Relaxed structures: AuCu3Sn4

In AuCu3Sn4, one Sn atom in 16 (next to 2 Au and 4 Cu) was replaced by Al, In or Bi. All runs used one cell of 32 atoms, in which the atoms and the lattice relaxed.

Al substituting for Sn (next to 2 Au and 4 Cu) in AuCu3Sn4 (P2/m), 1 in 16, relaxed in PBE:
32
Lattice="-5.1907 0 7.3225 5.2149 0 7.3395 5.2028 8.4666 0.0085" pbc="T T T"
Cu -0.016 0 0.061
Sn 1.312 2.113 1.124
Al -1.385 0 2.402
Sn 3.801 4.26 2.388
Au -0.029 1.965 3.587
Cu 2.605 6.415 3.621
Au 5.173 6.501 3.595
Cu 2.59 2.123 3.673
Sn 1.387 4.201 4.93
Sn 1.459 0 5.007
Sn -1.287 2.109 6.155
Sn 3.908 2.112 6.234
Sn 3.916 6.357 6.164
Cu -2.587 0 7.32
Cu 0.022 0 7.332
Cu 0.016 4.209 7.335
Cu 2.61 4.246 7.319
Cu 5.219 4.258 7.343
Cu 2.66 0 7.467
Sn 1.334 2.103 8.491
Sn 1.324 6.354 8.455
Sn 6.537 6.363 8.5
Sn -1.374 0 9.71
Sn 3.813 4.206 9.719
Au 0.006 2.134 11.023
Cu 2.617 2.051 10.952
Cu 2.602 6.344 11.004
Au 5.209 6.332 11.032
Sn 1.436 0 12.273
Sn 1.399 4.266 12.261
Sn 3.92 6.355 13.565
Cu 2.622 4.221 14.65

In substituting for Sn (next to 2 Au and 4 Cu) in AuCu3Sn4 (P2/m), 1 in 16, relaxed in PBE:
32
Lattice="-5.1891 0 7.3512 5.2376 0 7.3854 5.2133 8.5102 0.0171" pbc="T T T"
Cu 2.604 4.245 0.015
Sn 1.293 2.118 1.144
In -1.396 0 2.374
Sn 3.817 4.261 2.403
Au 0.008 2.123 3.681
Cu 2.617 2.137 3.696
Cu 2.618 6.361 3.703
Au 5.221 6.387 3.698
Sn 1.411 0 4.967
Sn 1.412 4.25 4.996
Sn -1.284 2.125 6.22
Sn 3.928 2.135 6.249
Sn 3.929 6.385 6.237
Cu -2.581 0 7.362
Cu 0.025 0 7.369
Cu 2.627 0 7.352
Cu 0.025 4.242 7.379
Cu 2.628 4.265 7.384
Cu 5.238 4.268 7.396
Sn 1.351 2.119 8.521
Sn 1.317 6.392 8.512
Sn 6.564 6.392 8.538
Sn -1.373 0 9.759
Sn 3.841 4.249 9.771
Au 0.034 2.128 11.057
Cu 2.642 2.149 11.071
Cu 2.642 6.373 11.065
Au 5.247 6.382 11.075
Sn 1.482 0 12.327
Sn 1.437 4.26 12.364
Sn 3.952 6.375 13.617
Cu 0.056 0 14.688

Bi substituting for Sn (next to 2 Au and 4 Cu) in AuCu3Sn4 (P2/m), 1 in 16, relaxed in PBE:
32
Lattice="-5.1958 0 7.4135 5.2435 0 7.4473 5.2197 8.5316 0.0169" pbc="T T T"
Cu 2.616 4.273 0.024
Sn 1.312 2.139 1.171
Bi -1.405 0 2.383
Sn 3.82 4.249 2.421
Cu 2.627 2.13 3.725
Au 0.027 2.216 3.755
Au 5.247 6.315 3.771
Cu 2.623 6.353 3.751
Sn 1.39 0 4.987
Sn 1.439 4.284 5.056
Sn -1.298 2.14 6.283
Sn 3.927 2.137 6.268
Sn 3.922 6.392 6.3
Cu -2.588 0 7.426
Cu 0.012 0 7.427
Cu 2.603 0 7.354
Cu 0.021 4.275 7.435
Cu 2.639 4.258 7.454
Cu 5.241 4.256 7.451
Sn 1.336 2.134 8.584
Sn 1.335 6.392 8.601
Sn 6.556 6.398 8.601
Sn -1.386 0 9.83
Sn 3.843 4.283 9.852
Au 0.041 2.121 11.135
Cu 2.647 2.179 11.181
Cu 2.651 6.402 11.155
Au 5.261 6.411 11.152
Sn 1.461 0 12.453
Sn 1.463 4.248 12.486
Sn 3.951 6.395 13.699
Cu 0.064 0 14.803
